Relaxed structures: Hf3TaMn4

In Hf3TaMn4, one Ta atom in 4 was replaced by Nb or Bi. All runs used one cell of 32 atoms, in which the atoms and the lattice relaxed.

Hf3TaMn4 (P4/mmm), spin-polarized, relaxed in r2SCAN:
{"group": "P4/mmm", "cell": {"a": 3.125, "c": 12.62}, "sites": [["Hf", "1a", 0, 0, 0], ["Hf", "2g", 0, 0, 0.2572], ["Mn", "2h", 0.5, 0.5, 0.1266], ["Mn", "2h", 0.5, 0.5, 0.383], ["Ta", "1b", 0, 0, 0.5]]}

Hf3TaMn4 (P4/mmm), spin-polarized, relaxed in r2SCAN+rVV10:
{"group": "P4/mmm", "cell": {"a": 3.113, "c": 12.566}, "sites": [["Hf", "1a", 0, 0, 0], ["Hf", "2g", 0, 0, 0.2565], ["Mn", "2h", 0.5, 0.5, 0.1265], ["Mn", "2h", 0.5, 0.5, 0.3828], ["Ta", "1b", 0, 0, 0.5]]}

Nb substituting for Ta in Hf3TaMn4 (P4/mmm), 1 in 4, spin-polarized, relaxed in r2SCAN:
{"group": "I4/mmm", "cell": {"a": 6.251, "c": 25.24}, "sites": [["Hf", "4d", 0, 0.5, 0.25], ["Hf", "4e", 0, 0, 0.1217], ["Hf", "4e", 0, 0, 0.2501], ["Hf", "4e", 0, 0, 0.3786], ["Hf", "8g", 0, 0.5, 0.1214], ["Mn", "16m", 0.2499, 0.2499, 0.3133], ["Mn", "16m", 0.2499, 0.2499, 0.4415], ["Nb", "2a", 0, 0, 0], ["Ta", "2b", 0, 0, 0.5], ["Ta", "4c", 0, 0.5, 0]]}

Nb substituting for Ta in Hf3TaMn4 (P4/mmm), 1 in 4, spin-polarized, relaxed in PBEsol:
{"group": "I4/mmm", "cell": {"a": 6.182, "c": 24.839}, "sites": [["Hf", "4d", 0, 0.5, 0.25], ["Hf", "4e", 0, 0, 0.1239], ["Hf", "4e", 0, 0, 0.2501], ["Hf", "4e", 0, 0, 0.3764], ["Hf", "8g", 0, 0.5, 0.1236], ["Mn", "16m", 0.2499, 0.2499, 0.0587], ["Mn", "16m", 0.25, 0.25, 0.3134], ["Nb", "2a", 0, 0, 0], ["Ta", "2b", 0, 0, 0.5], ["Ta", "4c", 0, 0.5, 0]]}

Nb substituting for Ta in Hf3TaMn4 (P4/mmm), 1 in 4, spin-polarized, relaxed in r2SCAN+rVV10:
{"group": "I4/mmm", "cell": {"a": 6.228, "c": 25.131}, "sites": [["Hf", "4d", 0, 0.5, 0.25], ["Hf", "4e", 0, 0, 0.122], ["Hf", "4e", 0, 0, 0.2501], ["Hf", "4e", 0, 0, 0.3783], ["Hf", "8g", 0, 0.5, 0.1217], ["Mn", "16m", 0.2499, 0.2499, 0.3133], ["Mn", "16m", 0.25, 0.25, 0.4414], ["Nb", "2a", 0, 0, 0], ["Ta", "2b", 0, 0, 0.5], ["Ta", "4c", 0, 0.5, 0]]}

Bi substituting for Ta in Hf3TaMn4 (P4/mmm), 1 in 4, spin-polarized, relaxed in r2SCAN:
{"group": "I4/mmm", "cell": {"a": 6.287, "c": 25.199}, "sites": [["Bi", "2a", 0, 0, 0], ["Hf", "4d", 0, 0.5, 0.25], ["Hf", "4e", 0, 0, 0.1237], ["Hf", "4e", 0, 0, 0.2492], ["Hf", "4e", 0, 0, 0.3734], ["Hf", "8g", 0, 0.5, 0.1249], ["Mn", "16m", 0.2428, 0.2428, 0.4408], ["Mn", "16m", 0.2497, 0.2497, 0.1866], ["Ta", "2b", 0, 0, 0.5], ["Ta", "4c", 0, 0.5, 0]]}

Bi substituting for Ta in Hf3TaMn4 (P4/mmm), 1 in 4, spin-polarized, relaxed in PBEsol:
{"group": "I4/mmm", "cell": {"a": 6.222, "c": 24.881}, "sites": [["Bi", "2a", 0, 0, 0], ["Hf", "4d", 0, 0.5, 0.25], ["Hf", "4e", 0, 0, 0.1234], ["Hf", "4e", 0, 0, 0.2493], ["Hf", "4e", 0, 0, 0.3744], ["Hf", "8g", 0, 0.5, 0.1245], ["Mn", "16m", 0.2425, 0.2425, 0.4404], ["Mn", "16m", 0.249, 0.249, 0.1867], ["Ta", "2b", 0, 0, 0.5], ["Ta", "4c", 0, 0.5, 0]]}

Bi substituting for Ta in Hf3TaMn4 (P4/mmm), 1 in 4, spin-polarized, relaxed in r2SCAN+rVV10 (doubtful):
{"group": "I4/mmm", "cell": {"a": 6.378, "c": 25.212}, "sites": [["Bi", "2a", 0, 0, 0], ["Hf", "4d", 0, 0.5, 0.25], ["Hf", "4e", 0, 0, 0.1287], ["Hf", "4e", 0, 0, 0.2497], ["Hf", "4e", 0, 0, 0.3701], ["Hf", "8g", 0, 0.5, 0.1284], ["Mn", "16m", 0.2339, 0.2339, 0.4405], ["Mn", "16m", 0.2479, 0.2479, 0.1864], ["Ta", "2b", 0, 0, 0.5], ["Ta", "4c", 0, 0.5, 0]]}
